Computed properties of TiV5Co5Ir (Cm)

TiV5Co5Ir was derived from Ti6Co5Ni (Immm) by replacing Ni by Ir, then replacing 83.3% of the Ti by V in an ordered pattern.

Method
Structure relaxed by PBEsol in a DFT program. Also run on that structure: the hybrid HSE06. Relaxed separately: the machine-learned potential PET-OMat-S.

Computing times, on virtual CPUs of a shared AMD EPYC server
Method | k-points | One run
PBEsol | 8×8×8 | 1.9 min on 6 CPUs
r2SCAN | 8×8×8 | 3.1 min on 8 CPUs
HSE06 | 8×8×8 | 6.5 min on 16 CPUs
PET-OMat-S | n/a | under 1 s on 1 CPU
One run is the wall time to compute the 12-atom cell from scratch, at fixed geometry with those k-points, plus any analysis of its bands, orbitals and charges, which differs between methods.

HSE06 tends to make a metal's bands too wide and its moments too large, so a GGA is often nearer to measurement. Bulk TiV5Co5Ir was computed with parallel spins. At its relaxed geometry under PBEsol, one antiparallel start ends within 15 meV per magnetic atom, so the true order is left open.

Structure
data_TiV5Co5Ir
_symmetry_space_group_name_H-M 'Cm'
_symmetry_Int_Tables_number 8
_cell_length_a 13.599
_cell_length_b 4.103
_cell_length_c 5.805
_cell_angle_alpha 90
_cell_angle_beta 115.11
_cell_angle_gamma 90
loop_
_atom_site_label
_atom_site_fract_x
_atom_site_fract_y
_atom_site_fract_z
V1 0.0001 0 0.2377
V2 0.9971 0 0.7614
V3 0.3269 0 0.5833
V4 0.6713 0 0.4175
V5 0.3334 0 0.0756
Ti1 0.6722 0 0.9268
Co1 0.5003 0 0.9983
Co2 0.1658 0 0.165
Co3 0.8341 0 0.8314
Co4 0.8377 0 0.3402
Co5 0.1619 0 0.6625
Ir1 0.4991 0 0.5003

Properties
Property | Method and value
Formation energy (eV/atom) | PBEsol gives −0.184, PET-OMat-S gives −0.190
Spin moment per atom (μB) | PBEsol gives 0.82, HSE06 gives 0.92
Volume per atom (Å³) | PBEsol gives 12.22, PET-OMat-S gives 12.72
Bulk modulus (GPa) | PET-OMat-S gives 186

It has no band gap in PBEsol, and the states at the Fermi level are mainly V d and Co d. It has none in HSE06 either.

Stability
At 0 K, PET-OMat-S finds no imaginary vibration in a supercell of 48 atoms. Its PBEsol energy of mixing from Ti6Co5Ir and V6Co5Ir in the Immm structure is +6 meV/atom.